Relaxed structures: SnSiGe2

One point defect at a time was put into SnSiGe2: Ge vacancy (next to 2 Ge and 2 Sn); H interstitial. The perfect cell has 32 atoms. Its lattice was held, and the atoms relaxed.

A neutral Ge vacancy (next to 2 Ge and 2 Sn) in SnSiGe2 (Pmm2), 32-atom cell, relaxed in PBE (GPAW):
{"group": "Fmm2", "cell": {"a": 16.615, "b": 16.816, "c": 11.856}, "sites": [["Ge", "4a", 0, 0, 0.9922], ["Ge", "8b", 0.25, 0.25, 0.4893], ["Ge", "8c", 0, 0.1093, 0.3908], ["Ge", "8c", 0, 0.1259, 0.8726], ["Ge", "8c", 0, 0.246, 0.4854], ["Ge", "8d", 0.2385, 0, 0.493], ["Ge", "16e", 0.2492, 0.1235, 0.3701], ["Si", "16e", 0.121, 0.1247, 0.2624], ["Si", "16e", 0.1236, 0.1206, 0.7549], ["Sn", "8d", 0.0953, 0, 0.6125], ["Sn", "8d", 0.1303, 0, 0.1295], ["Sn", "16e", 0.1231, 0.25, 0.6304]]}

A neutral H interstitial in SnSiGe2 (Pmm2), 32-atom cell, relaxed in PBE (GPAW):
33
Lattice="0 8.3075 5.9278 0 -8.3075 5.9278 8.4079 0 5.9278" pbc="T T T"
Ge 2.079 -2.072 3.059
Ge 2.093 2.071 3.076
Ge 0.003 -2.072 4.467
Ge 4.149 -2.072 4.474
Ge 4.201 2.089 4.457
Si 4.211 0.022 5.791
Sn 2.111 -4.234 7.297
Sn 2.111 0.091 7.297
Sn 6.272 0.013 7.377
Sn 2.098 4.162 7.366
Ge 2.492 -2.072 8.732
Ge 6.293 -6.223 8.996
Ge 6.345 -2.072 8.982
Ge 2.093 2.093 9.004
Ge 6.293 2.08 8.996
Ge 6.193 6.236 8.964
H 1.055 -2.072 9.638
Ge 8.39 -6.211 10.392
Ge 4.312 -2.072 10.438
Ge 4.201 2.076 10.385
Ge 8.39 2.068 10.392
Ge 8.049 6.236 10.631
Si 8.388 -4.137 11.745
Si 8.388 -0.006 11.745
Si 4.211 4.142 11.719
Si 8.379 -8.245 11.797
Si 4.199 -4.161 11.751
Si 4.199 0.018 11.751
Si 8.379 4.102 11.797
Sn 6.295 -4.162 13.294
Sn 2.098 0.002 13.294
Sn 6.295 0.019 13.294
Sn 6.272 4.151 13.304
